Relaxed structures: Ti3CuAl8

One point defect at a time was put into Ti3CuAl8: Al vacancy (site 7 of 8); Ti vacancy (site 2 of 3). The perfect cell has 24 atoms. Its lattice was held, and the atoms relaxed.

Ti3CuAl8 (Imm2), relaxed in r2SCAN (VASP):
{"group": "Imm2", "cell": {"a": 3.871, "b": 3.949, "c": 24.0}, "sites": [["Al", "2a", 0, 0, 0.2459], ["Al", "2a", 0, 0, 0.4143], ["Al", "2a", 0, 0, 0.5892], ["Al", "2a", 0, 0, 0.7462], ["Al", "2b", 0, 0.5, 0.0016], ["Al", "2b", 0, 0.5, 0.5018], ["Al", "2b", 0, 0.5, 0.6655], ["Al", "2b", 0, 0.5, 0.8349], ["Cu", "2b", 0, 0.5, 0.1681], ["Ti", "2a", 0, 0, 0.0808], ["Ti", "2a", 0, 0, 0.9226], ["Ti", "2b", 0, 0.5, 0.3291]]}

Ti3CuAl8 (Imm2), relaxed in PBEsol (VASP):
{"group": "Imm2", "cell": {"a": 3.855, "b": 3.94, "c": 24.031}, "sites": [["Al", "2a", 0, 0, 0.2466], ["Al", "2a", 0, 0, 0.4143], ["Al", "2a", 0, 0, 0.589], ["Al", "2a", 0, 0, 0.7463], ["Al", "2b", 0, 0.5, 0.0014], ["Al", "2b", 0, 0.5, 0.5017], ["Al", "2b", 0, 0.5, 0.6653], ["Al", "2b", 0, 0.5, 0.8355], ["Cu", "2b", 0, 0.5, 0.1672], ["Ti", "2a", 0, 0, 0.0805], ["Ti", "2a", 0, 0, 0.9227], ["Ti", "2b", 0, 0.5, 0.3295]]}

A neutral Al vacancy (site 7 of 8) in Ti3CuAl8 (Imm2), 24-atom cell, relaxed in r2SCAN (VASP):
23
Lattice="-3.8711 3.9493 0 -3.8711 -3.9493 0 1.9356 1.9746 12.0001" pbc="T T T"
Ti -3.871 -0.012 1.876
Ti 0 0.012 1.876
Al -5.774 1.976 2.022
Al -1.968 1.974 2.022
Al -3.871 1.975 3.917
Al -3.871 -1.975 3.954
Ti -5.807 0 4.111
Ti -1.936 0 4.114
Al -3.888 0 6.09
Al -5.803 1.969 6.121
Al -1.939 1.98 6.121
Al -3.855 3.949 6.09
Cu -1.936 0 7.899
Al -3.871 1.975 8.041
Al 0 1.975 8.039
Cu -1.936 3.949 7.995
Al -3.963 -0.001 9.919
Al -3.78 3.95 9.919
Ti -1.934 -1.884 10.021
Ti -1.937 1.884 10.021
Al 0 1.975 11.949
Al -1.936 0 11.967
Al -3.871 1.975 11.951

A neutral Al vacancy (site 7 of 8) in Ti3CuAl8 (Imm2), 24-atom cell, relaxed in PBEsol (VASP):
23
Lattice="-3.8546 3.9396 0 -3.8546 -3.9396 0 1.9273 1.9698 12.0157" pbc="T T T"
Ti -3.854 -0.021 1.885
Ti -0.001 0.021 1.885
Al -5.738 1.97 2.012
Al -1.972 1.969 2.012
Al -3.855 -1.97 3.937
Al -3.855 1.97 3.911
Ti -5.782 0 4.098
Ti -1.927 0 4.097
Al -3.871 0 6.095
Al -5.779 1.968 6.111
Al -1.931 1.971 6.111
Al -3.838 3.94 6.095
Cu -1.927 0 7.945
Cu -1.927 3.94 8.025
Al -3.855 1.97 8.059
Al 0 1.97 8.056
Ti -1.926 -1.865 10.04
Al -3.965 -0.001 9.95
Ti -1.928 1.865 10.04
Al -3.744 3.94 9.95
Al -1.927 0 11.988
Al -3.855 1.97 11.97
Al 0 1.97 11.968

A neutral Ti vacancy (site 2 of 3) in Ti3CuAl8 (Imm2), 24-atom cell, relaxed in r2SCAN (VASP):
23
Lattice="-3.8711 3.9493 0 -3.8711 -3.9493 0 1.9356 1.9746 12.0001" pbc="T T T"
Ti -3.871 0 1.816
Ti 0 0 1.912
Al -1.936 -1.975 2.03
Al -1.936 1.975 2.038
Al -3.868 -1.964 3.952
Al -3.874 1.964 3.952
Ti -5.817 -0.011 4.114
Ti -1.926 0.011 4.114
Al -1.936 -1.975 6.099
Al -3.871 0 6.094
Al 0 0 6.11
Al -1.936 1.975 6.164
Cu -1.938 -0.026 7.928
Cu -1.934 3.975 7.928
Al -3.858 1.969 8.071
Al -0.013 1.98 8.071
Al -3.871 0 9.883
Al 0 0 9.875
Ti -1.936 -1.975 10.043
Al -1.938 0.004 11.933
Al -3.864 1.974 11.935
Al -0.007 1.975 11.935
Al -1.933 3.945 11.933

A neutral Ti vacancy (site 2 of 3) in Ti3CuAl8 (Imm2), 24-atom cell, relaxed in PBEsol (VASP):
23
Lattice="-3.8546 3.9396 0 -3.8546 -3.9396 0 1.9273 1.9698 12.0157" pbc="T T T"
Ti -3.855 0 1.818
Ti 0 0 1.916
Al -1.927 -1.97 2.036
Al -1.927 1.97 2.045
Al -3.851 -1.957 3.945
Al -3.858 1.957 3.945
Ti -5.794 -0.013 4.109
Ti -1.915 0.013 4.109
Al -1.927 -1.97 6.091
Al -3.855 0 6.096
Al 0 0 6.114
Al -1.927 1.97 6.158
Cu -1.931 -0.03 7.955
Cu -1.923 3.97 7.955
Al -3.841 1.965 8.086
Al -0.013 1.975 8.086
Al -3.855 0 9.9
Al 0 0 9.894
Ti -1.927 -1.97 10.068
Al -3.842 1.97 11.95
Al -0.012 1.97 11.95
Al -1.93 0.001 11.957
Al -1.925 3.939 11.957
